Relaxed structures: NiTi

Films of NiTi with (010) faces were cut to different thicknesses. Each has the bulk's composition, and bare surfaces. The in-plane lattice was held at the bulk's, and all atoms relaxed.

The (010) surface of NiTi (P21/m), 6.0 Å film, relaxed in PBEsol (VASP):
6
Lattice="4.7583 -0.0479 0 -0.6419 2.8019 0 0 0 16.9784" pbc="T T F"
Ti 3.34 1.689 6.579
Ni 0.96 2.612 6.581
Ni 3.173 0.16 8.489
Ti 0.767 1.037 8.489
Ti 3.34 1.689 10.399
Ni 0.96 2.612 10.398

The (010) surface of NiTi (P21/m), 8.0 Å film, relaxed in PBEsol (VASP):
8
Lattice="4.7583 -0.0479 0 -0.6419 2.8019 0 0 0 18.9676" pbc="T T F"
Ti 3.312 1.674 6.597
Ni 0.94 2.59 6.566
Ni 3.149 0.158 8.501
Ti 0.765 1.035 8.454
Ti 3.352 1.719 10.513
Ni 0.968 2.596 10.467
Ni 3.177 0.164 12.402
Ti 0.804 1.08 12.37

The (010) surface of NiTi (P21/m), 9.9 Å film, relaxed in PBEsol (VASP):
10
Lattice="4.7583 -0.0479 0 -0.6419 2.8019 0 0 0 20.9568" pbc="T T F"
Ti 3.329 1.683 6.597
Ni 0.948 2.602 6.568
Ni 3.159 0.164 8.495
Ti 0.777 1.04 8.462
Ti 3.362 1.723 10.478
Ni 0.983 2.606 10.478
Ni 3.159 0.164 12.461
Ti 0.777 1.04 12.495
Ti 3.329 1.683 14.359
Ni 0.948 2.602 14.389

The (010) surface of NiTi (P21/m), 11.9 Å film, relaxed in PBEsol (VASP):
12
Lattice="4.7583 -0.0479 0 -0.6419 2.8019 0 0 0 22.9461" pbc="T T F"
Ti 3.314 1.668 6.601
Ni 0.933 2.586 6.567
Ni 3.144 0.151 8.493
Ti 0.763 1.026 8.459
Ti 3.344 1.71 10.487
Ni 0.971 2.592 10.476
Ni 3.145 0.162 12.47
Ti 0.772 1.044 12.459
Ti 3.353 1.728 14.487
Ni 0.973 2.603 14.453
Ti 0.803 1.086 16.345
Ni 3.183 0.169 16.379
